Relaxed structures: RbAu

The amount of Pt in RbAu was varied, by putting it in place of one Au atom in cells of 32, 16 and 8 atoms. In each cell the atoms and the lattice relaxed.

RbAu (Pm-3m), relaxed in PBEsol (GPAW):
{"group": "Pm-3m", "cell": {"a": 4.029}, "sites": [["Au", "1a", 0, 0, 0], ["Rb", "1b", 0.5, 0.5, 0.5]]}

Pt substituting for Au in RbAu (Pm-3m), 6.25% Pt, relaxed in PBEsol (GPAW):
{"group": "Fm-3m", "cell": {"a": 16.056}, "sites": [["Au", "4b", 0, 0, 0.5], ["Au", "8c", 0.25, 0.25, 0.25], ["Au", "24d", 0, 0.25, 0.25], ["Au", "24e", 0, 0, 0.2507], ["Pt", "4a", 0, 0, 0], ["Rb", "32f", 0.1227, 0.1227, 0.1227], ["Rb", "32f", 0.1257, 0.1257, 0.3743]]}

Pt substituting for Au in RbAu (Pm-3m), 12.5% Pt, spin-polarized, relaxed in PBEsol (GPAW):
{"group": "Pm-3m", "cell": {"a": 8.005}, "sites": [["Au", "1b", 0.5, 0.5, 0.5], ["Au", "3c", 0, 0.5, 0.5], ["Au", "3d", 0, 0, 0.5], ["Pt", "1a", 0, 0, 0], ["Rb", "8g", 0.2485, 0.2485, 0.2485]]}

Pt substituting for Au in RbAu (Pm-3m), 25% Pt, spin-polarized, relaxed in PBEsol (GPAW):
{"group": "Im-3m", "cell": {"a": 7.939}, "sites": [["Au", "6b", 0, 0, 0.5], ["Pt", "2a", 0, 0, 0], ["Rb", "8c", 0.25, 0.25, 0.25]]}
